Relaxed structures: LiAlPI

Biaxial strain was applied to LiAlPI in the (0001) plane. Positive strain is tensile. Indices refer to the conventional cell of the ordered crystal (P63mc). The atoms and the rest of the lattice relaxed, so that the only stress is the imposed one.

LiAlPI (P63mc), -2% biaxial strain in the (0001) plane, relaxed in PBEsol (GPAW):
{"group": "P6_3mc", "cell": {"a": 4.166, "c": 13.273}, "sites": [["Al", "2b", "1/3", "2/3", 0.2962], ["I", "2a", 0, 0, 0.1737], ["Li", "2a", 0, 0, 0.4468], ["P", "2b", "1/3", "2/3", 0.4583]]}

LiAlPI (P63mc), -1% biaxial strain in the (0001) plane, relaxed in PBEsol (GPAW):
{"group": "P6_3mc", "cell": {"a": 4.208, "c": 13.227}, "sites": [["Al", "2b", "1/3", "2/3", 0.2957], ["I", "2a", 0, 0, 0.1741], ["Li", "2a", 0, 0, 0.4469], ["P", "2b", "1/3", "2/3", 0.4584]]}

LiAlPI (P63mc), +1% biaxial strain in the (0001) plane, relaxed in PBEsol (GPAW):
{"group": "P6_3mc", "cell": {"a": 4.293, "c": 13.13}, "sites": [["Al", "2b", "1/3", "2/3", 0.2946], ["I", "2a", 0, 0, 0.1749], ["Li", "2a", 0, 0, 0.447], ["P", "2b", "1/3", "2/3", 0.4586]]}

LiAlPI (P63mc), +2% biaxial strain in the (0001) plane, relaxed in PBEsol (GPAW):
{"group": "P6_3mc", "cell": {"a": 4.336, "c": 13.079}, "sites": [["Al", "2b", "1/3", "2/3", 0.2941], ["I", "2a", 0, 0, 0.1752], ["Li", "2a", 0, 0, 0.447], ["P", "2b", "1/3", "2/3", 0.4587]]}

LiAlPI (P63mc), +2% biaxial strain in the (0001) plane, other dimensions held, relaxed in PBEsol (GPAW):
{"group": "P6_3mc", "cell": {"a": 4.336, "c": 13.179}, "sites": [["Al", "2b", "1/3", "2/3", 0.2943], ["I", "2a", 0, 0, 0.1758], ["Li", "2a", 0, 0, 0.4472], ["P", "2b", "1/3", "2/3", 0.4577]]}
